Relaxed structures: GaSi3C3N

In GaSi3C3N, a fraction x of the Si atoms was replaced by Ge. Every composition used one cell of 8 atoms with 3 of these sites, and the atoms and the lattice relaxed.

GaSi3C3N (Pm), relaxed in HSE06 (our DFT code):
{"group": "Pm", "cell": {"a": 5.063, "b": 3.089, "c": 5.36, "beta": 90.25}, "sites": [["C", "1a", 0.1374, 0, 0.348], ["C", "1a", 0.6044, 0, 0.9935], ["C", "1b", 0.6366, 0.5, 0.4987], ["Ga", "1a", 0.0008, 0, 0.9993], ["N", "1b", 0.1421, 0.5, 0.8094], ["Si", "1a", 0.5074, 0, 0.3321], ["Si", "1b", 0.0114, 0.5, 0.4985], ["Si", "1b", 0.4997, 0.5, 0.8257]]}

GaSi3C3N (Pm), relaxed in PBEsol (our DFT code):
{"group": "Pm", "cell": {"a": 5.073, "b": 3.093, "c": 5.363, "beta": 90.23}, "sites": [["C", "1a", 0.1375, 0, 0.3474], ["C", "1a", 0.6052, 0, 0.9936], ["C", "1b", 0.6366, 0.5, 0.4986], ["Ga", "1a", 0.0002, 0, 0.9997], ["N", "1b", 0.1419, 0.5, 0.81], ["Si", "1a", 0.5074, 0, 0.3321], ["Si", "1b", 0.0109, 0.5, 0.4981], ["Si", "1b", 0.5002, 0.5, 0.8258]]}

GaSi3C3N (Pm), relaxed in LDA (VASP):
{"group": "Pm", "cell": {"a": 5.048, "b": 3.078, "c": 5.335, "beta": 90.21}, "sites": [["C", "1a", 0.1372, 0, 0.3467], ["C", "1a", 0.6062, 0, 0.9936], ["C", "1b", 0.6364, 0.5, 0.4987], ["Ga", "1a", 0.0002, 0, 0.9996], ["N", "1b", 0.1415, 0.5, 0.8107], ["Si", "1a", 0.5074, 0, 0.332], ["Si", "1b", 0.0106, 0.5, 0.498], ["Si", "1b", 0.5004, 0.5, 0.8261]]}

GaSi3C3N (Pm), relaxed in rev-vdW-DF2 (CP2K):
{"group": "Pm", "cell": {"a": 5.106, "b": 3.107, "c": 5.392, "beta": 90.28}, "sites": [["C", "1a", 0.1376, 0, 0.3482], ["C", "1a", 0.6037, 0, 0.9948], ["C", "1b", 0.6368, 0.5, 0.4995], ["Ga", "1a", 0.0008, 0, 0.9982], ["N", "1b", 0.1434, 0.5, 0.8077], ["Si", "1a", 0.5064, 0, 0.3332], ["Si", "1b", 0.0104, 0.5, 0.4971], ["Si", "1b", 0.5008, 0.5, 0.8266]]}

GaSi2GeC3N (Pm), relaxed in PBEsol (our DFT code):
{"group": "Pm", "cell": {"a": 5.134, "b": 3.13, "c": 5.43, "beta": 90.25}, "sites": [["C", "1a", 0.125, 0, 0.3466], ["C", "1a", 0.6087, 0, 0.9844], ["C", "1b", 0.6426, 0.5, 0.5091], ["Ga", "1a", 0.0004, 0, 0.9967], ["Ge", "1a", 0.5073, 0, 0.333], ["N", "1b", 0.1452, 0.5, 0.8093], ["Si", "1b", 0.0099, 0.5, 0.5007], ["Si", "1b", 0.5008, 0.5, 0.8257]]}

GaSi2GeC3N (Pm), relaxed in r2SCAN (our DFT code):
{"group": "Pm", "cell": {"a": 5.133, "b": 3.129, "c": 5.432, "beta": 90.26}, "sites": [["C", "1a", 0.125, 0, 0.347], ["C", "1a", 0.6082, 0, 0.9842], ["C", "1b", 0.6427, 0.5, 0.5093], ["Ga", "1a", 0.0006, 0, 0.9968], ["Ge", "1a", 0.5073, 0, 0.333], ["N", "1b", 0.1455, 0.5, 0.8086], ["Si", "1b", 0.01, 0.5, 0.5009], ["Si", "1b", 0.5005, 0.5, 0.8255]]}

GaSi2GeC3N (Pm), relaxed in LDA (VASP):
{"group": "Pm", "cell": {"a": 5.106, "b": 3.112, "c": 5.397, "beta": 90.22}, "sites": [["C", "1a", 0.1254, 0, 0.3459], ["C", "1a", 0.6095, 0, 0.9848], ["C", "1b", 0.6421, 0.5, 0.5086], ["Ga", "1a", 0.0004, 0, 0.9967], ["Ge", "1a", 0.5073, 0, 0.3329], ["N", "1b", 0.1447, 0.5, 0.81], ["Si", "1b", 0.0097, 0.5, 0.5004], ["Si", "1b", 0.5009, 0.5, 0.826]]}

GaSi2GeC3N (Pm), relaxed in rev-vdW-DF2 (CP2K):
{"group": "Pm", "cell": {"a": 5.177, "b": 3.15, "c": 5.473, "beta": 90.28}, "sites": [["C", "1a", 0.123, 0, 0.3477], ["C", "1a", 0.6077, 0, 0.9837], ["C", "1b", 0.6436, 0.5, 0.5114], ["Ga", "1a", 0.0017, 0, 0.9954], ["Ge", "1a", 0.5064, 0, 0.3342], ["N", "1b", 0.1471, 0.5, 0.8068], ["Si", "1b", 0.0086, 0.5, 0.5004], ["Si", "1b", 0.5017, 0.5, 0.8258]]}

GaSiGe2C3N (Pm), relaxed in PBEsol (our DFT code):
{"group": "Pm", "cell": {"a": 5.214, "b": 3.175, "c": 5.49, "beta": 90.18}, "sites": [["C", "1a", 0.1465, 0, 0.3388], ["C", "1a", 0.6161, 0, 0.0034], ["C", "1b", 0.6267, 0.5, 0.4879], ["Ga", "1a", 0.0021, 0, 0.0013], ["Ge", "1b", 0.0083, 0.5, 0.4928], ["Ge", "1b", 0.5033, 0.5, 0.8292], ["N", "1b", 0.1308, 0.5, 0.8229], ["Si", "1a", 0.5061, 0, 0.3292]]}

GaSiGe2C3N (Pm), relaxed in r2SCAN (our DFT code):
{"group": "Pm", "cell": {"a": 5.216, "b": 3.175, "c": 5.493, "beta": 90.17}, "sites": [["C", "1a", 0.1466, 0, 0.3389], ["C", "1a", 0.6157, 0, 0.0036], ["C", "1b", 0.6267, 0.5, 0.4879], ["Ga", "1a", 0.0023, 0, 0.0011], ["Ge", "1b", 0.0086, 0.5, 0.4929], ["Ge", "1b", 0.5031, 0.5, 0.8293], ["N", "1b", 0.1311, 0.5, 0.8223], ["Si", "1a", 0.5058, 0, 0.3292]]}

GaGe3C3N (Pm), relaxed in HSE06 (our DFT code):
{"group": "Pm", "cell": {"a": 5.265, "b": 3.211, "c": 5.561, "beta": 90.09}, "sites": [["C", "1a", 0.134, 0, 0.3383], ["C", "1a", 0.6185, 0, 0.9939], ["C", "1b", 0.6326, 0.5, 0.4984], ["Ga", "1a", 0.0028, 0, 0.9981], ["Ge", "1a", 0.5064, 0, 0.3302], ["Ge", "1b", 0.0079, 0.5, 0.496], ["Ge", "1b", 0.5034, 0.5, 0.8289], ["N", "1b", 0.1342, 0.5, 0.8215]]}

GaGe3C3N (Pm), relaxed in PBEsol (our DFT code):
{"group": "Pm", "cell": {"a": 5.272, "b": 3.212, "c": 5.561, "beta": 90.07}, "sites": [["C", "1a", 0.134, 0, 0.3375], ["C", "1a", 0.6196, 0, 0.9939], ["C", "1b", 0.6326, 0.5, 0.4982], ["Ga", "1a", 0.0023, 0, 0.9984], ["Ge", "1a", 0.5063, 0, 0.33], ["Ge", "1b", 0.0075, 0.5, 0.4956], ["Ge", "1b", 0.5038, 0.5, 0.829], ["N", "1b", 0.1338, 0.5, 0.8225]]}

GaGe3C3N (Pm), relaxed in LDA (VASP):
{"group": "Pm", "cell": {"a": 5.237, "b": 3.189, "c": 5.521, "beta": 90.07}, "sites": [["C", "1a", 0.134, 0, 0.3374], ["C", "1a", 0.6199, 0, 0.9939], ["C", "1b", 0.6325, 0.5, 0.4983], ["Ga", "1a", 0.0022, 0, 0.9984], ["Ge", "1a", 0.5063, 0, 0.3299], ["Ge", "1b", 0.0073, 0.5, 0.4956], ["Ge", "1b", 0.5039, 0.5, 0.8291], ["N", "1b", 0.1337, 0.5, 0.8228]]}
